La2NiSi3 (P-62m)

La2NiSi3 was built from Ba2NiSi3 (P-62m) by replacing Ba by La.

Structure relaxed by r2SCAN in the program VASP. Relaxed separately: PBEsol (VASP) and the machine-learned potential PET-OMat-S.

Computing times, on virtual CPUs of a shared Intel Xeon server
Method | k-points | One run
r2SCAN (VASP) | 3×3×8 | 26 min on 16 CPUs
PBEsol (VASP) | 3×3×8 | 3.6 min on 8 CPUs
MS-PBEl (VASP) | 3×3×8 | 12 min on 8 CPUs
PET-OMat-S | n/a | under 1 s on 1 CPU
One run is the wall time to compute the 18-atom cell from scratch, at fixed geometry with those k-points, plus any analysis of its bands, orbitals and charges, which differs between methods.

The properties listed below are for a state with no moment on Ni. The density of states is a broadened average over interpolated bands, and can be 20% or more from the value at the Fermi level itself.

The crystal is hexagonal (P-62m). Its primitive cell in fractional coordinates:
a, b, c = 10.648, 10.648, 3.775 Å; α, β, γ = 90°, 90°, 120°
Si 0 0.1352 0.5
Si 0.1352 0 0.5
Si 0.8648 0.8648 0.5
Si 0.5261 0.315 0.5
Si 0.7889 0.4739 0.5
Si 0.685 0.2111 0.5
Si 0.2111 0.685 0.5
Si 0.315 0.5261 0.5
Si 0.4739 0.7889 0.5
Ni 0 0 0
Ni 0.6667 0.3333 0
Ni 0.3333 0.6667 0
La 0 0.7184 0
La 0.7184 0 0
La 0.2816 0.2816 0
La 0 0.3881 0
La 0.3881 0 0
La 0.6119 0.6119 0

Method | Formation energy (eV/atom) | Volume per atom (Å³) | Bulk modulus (GPa) | Density of states within 0.4 eV of E_F (states/eV per atom)
r2SCAN | −0.707 | 20.60 | n/a | 0.43
PBEsol | −0.718 | 19.88 | n/a | 0.48
PET-OMat-S | −0.638 | 20.67 | 78 | n/a

It has no band gap in r2SCAN, and the states at the Fermi level are mainly La d and Ni d. r2SCAN in the program GPAW has no result, as it didn't converge within the allowed steps.

A sample of this composition has been made, with a cell that fits P6/mmm (quoted by Nentwich et al., 2020).

At 0 K, PET-OMat-S finds no imaginary vibration in a supercell of 72 atoms.